Relaxed structures: AlB7P8

In AlB7P8, every B atom was replaced by Ga or In. Each began in the structure of AlB7P8, and the atoms and the lattice relaxed within its symmetry.

AlGa7P8 (P-6m2), unstable to distortion according to a learned potential, relaxed in PBE+D3(BJ) (VASP):
{"group": "P-6m2", "cell": {"a": 7.8, "c": 7.144}, "sites": [["Al", "1e", "2/3", "1/3", 0], ["Ga", "1f", "2/3", "1/3", 0.5], ["Ga", "3j", 0.167, 0.334, 0], ["Ga", "3k", 0.1667, 0.3334, 0.5], ["P", "1a", 0, 0, 0], ["P", "1d", "1/3", "2/3", 0.5], ["P", "3j", 0.0003, 0.5002, 0], ["P", "3k", 0.3335, 0.1667, 0.5]]}
